Computed properties of BaSr2Mg (P4mm)

BaSr2Mg was built from BaSr2Zn (P4mm) by replacing Zn by Mg.

Method
r2SCAN: meta-GGA DFT (our DFT code), gave the structure
PBEsol: plane-wave DFT (our DFT code), relaxed for itself

Computing times, on virtual CPUs of a shared Intel Xeon server
Method | k-points | One run
r2SCAN (our DFT code) | 9×9×4 | 82 s on 1 CPU
PBEsol (our DFT code) | 9×9×4 | 32 s on 1 CPU
OFR2 (VASP) | 9×9×4 | not given
MS2 (GPAW) | 9×9×4 | not given
HSE06 (our DFT code) | 7×7×3 | 2.3 min on 2 CPUs
One run is the wall time to compute the 4-atom cell from scratch, at fixed geometry with those k-points, plus any analysis of its bands, orbitals and charges, which differs between methods.

The plasma energy is the unscreened one, from the bands' slopes on the Fermi surface, which was sampled on a fine grid of its own, and not on the k-mesh. It is not the plasmon's energy, which is shifted by transitions between bands. Among metals that have been measured, Drude fits to optical data mostly come within 10% of such values for simple and noble metals. They are up to about 40% lower for transition metals and their compounds, and lower still for strongly correlated ones. The mean over directions is a root mean square. The resistivity is only the part that phonons cause in a perfect, ordered crystal, by the Boltzmann equation with harmonic phonons and no thermal expansion. In tests, half of 74 compounds measured 1.1 to 2 times r2SCAN's value, or 1.2 to 2.1 times PBEsol's, in part from their defects. A quarter measured more, carbides often several times as much, and a few about a third less than was computed. The mean over directions is the inverse of the mean conductivity, and is near a polycrystal's value.

Structure
The crystal is tetragonal (P4mm). Its primitive cell in extended XYZ format, in Å:
4
Lattice="4.3273 0 0 0 4.3273 0 0 0 10.5573" pbc="T T T"
Mg 2.164 2.164 2.079
Sr 0 0 4.012
Sr 2.164 2.164 7.061
Ba 0 0 10.413

Stability
At 0 K, r2SCAN finds no imaginary vibration in a supercell of 72 atoms.

Properties
Formation energy (eV/atom): r2SCAN gives −0.027, PBEsol gives −0.029
Volume per atom (Å³): r2SCAN gives 49.42, PBEsol gives 45.86
Resistivity from phonons at 300 K (mean over directions), in μΩ cm: r2SCAN gives 46.9, PBEsol gives 58.4
Drude plasma energy (mean over directions), in eV: r2SCAN gives 2.62, PBEsol gives 2.43

It has no band gap in r2SCAN. It has none in HSE06 either. Local-orbital PBEsol in the program CP2K has no result, as it failed a test of convergence.